Crystal record: Na2Ga2SiGe3O12 (P1)

Na2Ga2SiGe3O12 was built from NaGaSi2O6 (C2/c) by replacing 75% of the Si by Ge in an ordered pattern.

We optimised the atoms and lattice with plane-wave PBEsol in VASP. We then ran the hybrid HSE06@PBE (GPAW) on the result. For comparison we relaxed it with the machine-learned potential MACE-MPA-0.

Computing times, on virtual CPUs of a shared server
Method | k-points | One run
PBEsol (VASP) | 3×3×4 | not given
HSE06@PBE (GPAW) | 2×2×2 | 2.3 min on 4 CPUs
MACE-MPA-0 | n/a | 1 s on 1 CPU
One run is the wall time to compute the 20-atom cell from scratch, at fixed geometry with those k-points, plus any analysis of its bands, orbitals and charges, which differs between methods.

The crystal is triclinic (P1). Its primitive cell in extended XYZ format, in Å:
20
Lattice="4.9566 -4.4199 0.0225 4.926 4.386 0.0088 -1.6583 -0.0022 5.1714" pbc="T T T"
O 4.724 -0.035 5.187
O 2.805 0.146 2.589
O 1.955 -0.162 5.158
O 5.568 -0.128 2.516
O 5.146 2.359 3.618
O 2.153 2.419 4.235
O 3.01 -2.438 1.613
O 6.036 -2.357 1.145
O 8.146 -0.751 1.942
O 0.8 -0.694 0.672
O -0.037 0.681 3.239
O 7.433 0.715 4.542
Na 4.477 1.724 1.324
Na 3.705 -1.745 3.901
Ge 1.654 0.848 3.722
Ge 5.75 0.791 4.021
Ge 2.492 -0.856 1.147
Si 6.576 -0.86 1.438
Ga 4.539 -3.577 1.315
Ga 3.653 3.557 3.875

Property | Method and value
Band gap (eV) | PBEsol gives 3.16, HSE06@PBE gives 5.01
Formation energy (eV/atom) | PBEsol gives −2.033, MACE-MPA-0 gives −2.089
Volume per atom (Å³) | PBEsol gives 11.26, MACE-MPA-0 gives 11.73
Bulk modulus (GPa) | MACE-MPA-0 gives 97
Harmonic-mean electron mass (m_e) | PBEsol gives 0.348

In PBEsol the gap is indirect; the valence edge is mainly O p.

At 0 K, MACE-MPA-0 finds no imaginary vibration at the zone centre.